Crystal record: CsRbK2Se6 (Cm)

CsRbK2Se6 was built from RbKSe3 (Cm; itself made from K2S3 by substitution) by replacing 50% of the Rb by Cs in an ordered pattern.

The geometry is from PBEsol (GPAW, 500 eV cutoff) under symmetry constraints. Single-point runs followed with the hybrid HSEsol (VASP) and r2SCAN (VASP). Values from the machine-learned potential PET-OMat-S+D3(BJ) follow a separate relaxation.

Computing times, on virtual CPUs of a shared server
Method | k-points | One run
PBEsol (GPAW) | 4×4×3 | 1.8 min on 2 CPUs
r2SCAN (VASP) | 4×4×3 | not given
HSEsol (VASP) | 2×2×2 | not given
PET-OMat-S+D3(BJ) | n/a | under 1 s on 1 CPU
One run is the wall time to compute the 10-atom cell from scratch, at fixed geometry with those k-points, plus any analysis of its bands, orbitals and charges, which differs between methods.

In PBEsol, the valence edge lies off the points of symmetry and was only roughly located, which at times puts the hole mass 10% or more off.

Monoclinic, Cm (No. 8), with a = 10.836 Å, b = 7.613 Å, c = 7.665 Å, β = 91.4°
K 2a (0.4125, 0, 0.337), 2a (0.9055, 0, 0.623)
Se 4b (0.1701, 0.250, 0.479), 4b (0.3350, 0.256, 0.997), 2a (0.7897, 0, 0.185), 2a (0.2124, 0, 0.665)
Cs 2a (0.5749, 0, 0.839)
Rb 2a (0.0948, 0, 0.117)

At 0 K, PET-OMat-S+D3(BJ) finds no imaginary vibration in a supercell of 80 atoms. Its PBEsol energy of mixing from RbKSe3 and CsKSe3 in the P1 structure is −4 meV/atom.

Band gap (eV): PBEsol gives 0.68, HSEsol gives 1.47, r2SCAN gives 0.95
Formation energy (eV/atom): PBEsol gives −0.800, PET-OMat-S+D3(BJ) gives −0.830
Volume per atom (Å³): PBEsol gives 31.61, PET-OMat-S+D3(BJ) gives 32.42
Bulk modulus (GPa): PET-OMat-S+D3(BJ) gives 17
Harmonic-mean electron mass (m_e): PBEsol gives 0.514, r2SCAN gives 0.475
Harmonic-mean hole mass (m_e): PBEsol gives 1.36, r2SCAN gives 1.52

In PBEsol the gap is indirect; the valence edge is mainly Se p; the conduction edge is mainly Se p.